Relaxed structures: PtSbSe

The crystal structure of PtSbSe was changed from P213 to P3m1 or Pmn21. The composition was held, and the atoms and the lattice relaxed within each structure's symmetry.

PtSbSe (P213), relaxed in PBEsol (VASP):
{"group": "P2_13", "cell": {"a": 6.331}, "sites": [["Pt", "4a", 0.0038, 0.4962, 0.5038], ["Sb", "4a", 0.1265, 0.8735, 0.3735], ["Se", "4a", 0.1197, 0.6197, 0.8803]]}

PtSbSe (P213), relaxed in MS-PBEl (VASP):
{"group": "P2_13", "cell": {"a": 6.348}, "sites": [["Pt", "4a", 0.0034, 0.4966, 0.5034], ["Sb", "4a", 0.1268, 0.8732, 0.3732], ["Se", "4a", 0.1197, 0.6197, 0.8803]]}

PtSbSe (P213), relaxed in LDA (SIESTA):
{"group": "P2_13", "cell": {"a": 6.322}, "sites": [["Pt", "4a", 0.004, 0.496, 0.504], ["Sb", "4a", 0.1265, 0.8735, 0.3735], ["Se", "4a", 0.1206, 0.6207, 0.8793]]}

PtSbSe (P3m1), relaxed in MS-PBEl (VASP):
{"group": "P3m1", "cell": {"a": 3.901, "c": 4.952}, "sites": [["Pt", "1b", "1/3", "2/3", 0.9975], ["Sb", "1c", "2/3", "1/3", 0.2729], ["Se", "1a", 0, 0, 0.7424]]}

PtSbSe (Pmn21), relaxed in MS-PBEl (VASP):
{"group": "Pmn2_1", "cell": {"a": 4.069, "b": 5.204, "c": 6.313}, "sites": [["Pt", "2a", 0, 0.2519, 0.0002], ["Sb", "2a", 0, 0.0343, 0.3762], ["Se", "2a", 0, 0.4599, 0.6282]]}

PtSbSe (Pmn21), relaxed in LDA (SIESTA):
{"group": "Pmn2_1", "cell": {"a": 4.037, "b": 5.202, "c": 6.282}, "sites": [["Pt", "2a", 0, 0.2549, 0.0002], ["Sb", "2a", 0, 0.0368, 0.3764], ["Se", "2a", 0, 0.4606, 0.628]]}
